Li4SnO4 (Cmcm)

This crystal was derived from Li4GeO4 (Cmcm) by replacing Ge by Sn.

How was it computed?
PBEsol: plane-wave DFT (VASP), gave the structure
G0W0@HSE06: many-body GW (VASP), at the PBEsol geometry
MACE-MPA-0: machine-learned potential, relaxed for itself

Computing times, on virtual CPUs of a shared AMD EPYC server
Method | k-points | One run
PBEsol (VASP) | 4×4×4 | 4.3 min on 1 CPU
r2SCAN+D3(BJ) (VASP) | 4×4×4 | 6.5 min on 1 CPU
mBEEF (VASP) | 4×4×4 | 2.6 min on 4 CPUs
HSE06 (VASP) | 3×3×2 | 8.8 min on 6 CPUs
G0W0@HSE06 (VASP) | 2×2×2 | 23 min on 16 CPUs
evGW0@r2SCAN (VASP) | 2×2×2 | 10 min on 16 CPUs
MACE-MPA-0 | n/a | 1 s on 1 CPU
One run is the wall time to compute the 18-atom cell from scratch, at fixed geometry with those k-points, plus any analysis of its bands, orbitals and charges, which differs between methods.

The G0W0@HSE06 gap is rough, as its basis and k-mesh aren't fully converged.

Where are the atoms?
data_Li4SnO4
_symmetry_space_group_name_H-M 'Cmcm'
_symmetry_Int_Tables_number 63
_cell_length_a 8.163
_cell_length_b 7.276
_cell_length_c 6.362
_cell_angle_alpha 90
_cell_angle_beta 90
_cell_angle_gamma 90
loop_
_atom_site_label
_atom_site_fract_x
_atom_site_fract_y
_atom_site_fract_z
Li1 0.3542 0.2382 0.25
Li2 0.1565 0 0
O1 0.2134 0.4776 0.25
O2 0 0.2048 0.5125
Sn1 0 0.3497 0.25

Sn has 4 O at 1.97 Å.

What does the calculation predict?
Property | Method and value
Band gap (eV) | PBEsol gives 2.72, G0W0@HSE06 gives 5.71
Formation energy (eV/atom) | PBEsol gives −1.928, MACE-MPA-0 gives −1.974
Volume per atom (Å³) | PBEsol gives 10.50, MACE-MPA-0 gives 11.02
Mean static permittivity | PBEsol gives 7.5
Bulk modulus (GPa) | PBEsol gives 78, MACE-MPA-0 gives 79
Harmonic-mean electron mass (m_e) | PBEsol gives 0.505

In PBEsol the gap is direct; the valence edge is mainly O p; the conduction edge is mainly O p, Sn s and O s. The self-consistent evGW0@r2SCAN in the program VASP gives a band gap of 5.50 eV.

What is known of its stability?
At 0 K, PBEsol finds no imaginary vibration at the zone centre.